Relaxed structures: SrNi2Zn3

In SrNi2Zn3, a fraction x of the Sr atoms was replaced by Ba. Every composition used one cell of 12 atoms with 2 of these sites, and the atoms and the lattice relaxed.

SrNi2Zn3 (Cmcm), relaxed in PBEsol (GPAW):
{"group": "Cmcm", "cell": {"a": 9.866, "b": 7.906, "c": 5.098}, "sites": [["Ni", "8e", 0.2074, 0.5, 0], ["Sr", "4c", 0, 0.1651, 0.25], ["Zn", "4c", 0, 0.4412, 0.75], ["Zn", "8g", 0.1991, 0.2314, 0.75]]}

BaSrNi4Zn6 (Amm2), relaxed in PBEsol (GPAW):
{"group": "Amm2", "cell": {"a": 5.107, "b": 10.116, "c": 7.89}, "sites": [["Ba", "2b", 0.5, 0, 0.845], ["Ni", "8f", 0.2488, 0.2021, 0.4985], ["Sr", "2a", 0, 0, 0.1736], ["Zn", "2a", 0, 0, 0.5632], ["Zn", "2b", 0.5, 0, 0.4362], ["Zn", "4d", 0, 0.2045, 0.7659], ["Zn", "4e", 0.5, 0.1989, 0.2281]]}

BaNi2Zn3 (Cmcm), relaxed in PBEsol (GPAW):
{"group": "Cmcm", "cell": {"a": 10.353, "b": 7.825, "c": 5.128}, "sites": [["Ba", "4c", 0, 0.1581, 0.25], ["Ni", "8e", 0.197, 0.5, 0], ["Zn", "4c", 0, 0.4338, 0.75], ["Zn", "8g", 0.2037, 0.2303, 0.75]]}
